Relaxed structures: GaSb

In GaSb, every Ga atom was replaced by Al or In. Each began in the structure of GaSb, and the atoms and the lattice relaxed within its symmetry.

AlSb (F-43m), relaxed in vdW-DF-C09 (SIESTA):
{"group": "F-43m", "cell": {"a": 6.199}, "sites": [["Al", "4a", 0, 0, 0], ["Sb", "4d", 0.25, 0.25, 0.75]]}

InSb (F-43m), held on the lattice of GaSb, relaxed in PBEsol (VASP):
{"group": "F-43m", "cell": {"a": 6.112}, "sites": [["In", "4a", 0, 0, 0], ["Sb", "4d", 0.25, 0.25, 0.75]]}

InSb (F-43m), held on the lattice of GaSb, relaxed in vdW-DF-C09 (SIESTA):
{"group": "F-43m", "cell": {"a": 6.169}, "sites": [["In", "4a", 0, 0, 0], ["Sb", "4d", 0.25, 0.25, 0.75]]}
